Computed properties of WPbSi2O8 (Pmmm)

WPbSi2O8 was modelled from SnGeSi2O8 (Pmmm; itself made from SiO2 by substitution) by replacing Ge by Pb, then replacing Sn by W.

Method
We optimised the atoms and lattice with plane-wave PBE in VASP, keeping the symmetry. For comparison we relaxed it with the machine-learned potential SevenNet-l3i5.

Computing times, on virtual CPUs of a shared server
Method | k-points | One run
PBE (VASP) | 11×5×5 | 4.8 min on 1 CPU
SevenNet-l3i5 | n/a | 1.1 s on 1 CPU
One run is the wall time to compute the 12-atom cell from scratch, at fixed geometry with those k-points, plus any analysis of its bands, orbitals and charges, which differs between methods.

A machine-learned potential finds that this structure, once disturbed, distorts and gains at least 246 meV per atom. The density of states is a broadened average over interpolated bands, and can be 20% or more from the value at the Fermi level itself. The orbitals' densities at the program's own Fermi level add up to more than the PBE density of states. Two such values in three are over 10% too low, and some by half.

Structure
The crystal is orthorhombic (Pmmm). Its primitive cell in fractional coordinates:
a, b, c = 3.029, 6.669, 6.491 Å; α, β, γ = 90°, 90°, 90°
O 0 0 0.2586
O 0.5 0.6828 0.5
O 0 0 0.7414
O 0.5 0.3172 0.5
O 0 0.5 0.8182
O 0.5 0.2032 0
O 0 0.5 0.1818
O 0.5 0.7968 0
Si 0 0 0
Si 0.5 0.5 0
Pb 0.5 0 0.5
W 0 0.5 0.5

Properties
Formation energy (eV/atom): PBE gives −1.637
Volume per atom (Å³): PBE gives 10.93, SevenNet-l3i5 gives 10.88
Density of states within 0.4 eV of E_F (states/eV per atom): PBE gives 0.33

It has no band gap in PBE, and the states at the Fermi level are mainly W d and O p.

Stability
At 0 K, SevenNet-l3i5 finds it unstable, with imaginary vibration at the zone centre (down to 313i cm⁻¹).